Relaxed structures: SrInGe

A uniaxial stress strained SrInGe along [100]. Positive strain is tensile. Indices refer to the conventional cell of the ordered crystal (Pnma). The atoms and the rest of the lattice relaxed, so that the only stress is the imposed one.

SrInGe (Pnma), +1% uniaxial strain along [100], relaxed in PBEsol (GPAW):
{"group": "Pnma", "cell": {"a": 7.584, "b": 4.457, "c": 9.349}, "sites": [["Ge", "4c", 0.2247, 0.75, 0.8989], ["In", "4c", 0.1509, 0.25, 0.0718], ["Sr", "4c", 0.0165, 0.25, 0.6829]]}

SrInGe (Pnma), +2% uniaxial strain along [100], relaxed in PBEsol (GPAW):
{"group": "Pnma", "cell": {"a": 7.659, "b": 4.445, "c": 9.337}, "sites": [["Ge", "4c", 0.2243, 0.75, 0.8987], ["In", "4c", 0.15, 0.25, 0.0718], ["Sr", "4c", 0.0171, 0.25, 0.6829]]}

SrInGe (Pnma), +3% uniaxial strain along [100], relaxed in PBEsol (GPAW):
{"group": "Pnma", "cell": {"a": 7.734, "b": 4.433, "c": 9.325}, "sites": [["Ge", "4c", 0.224, 0.75, 0.8984], ["In", "4c", 0.1491, 0.25, 0.0719], ["Sr", "4c", 0.0177, 0.25, 0.6829]]}

SrInGe (Pnma), +3% uniaxial strain along [100], other dimensions held, relaxed in PBEsol (GPAW):
{"group": "Pnma", "cell": {"a": 7.734, "b": 4.469, "c": 9.359}, "sites": [["Ge", "4c", 0.2239, 0.75, 0.8991], ["In", "4c", 0.1493, 0.25, 0.0717], ["Sr", "4c", 0.0171, 0.25, 0.6831]]}
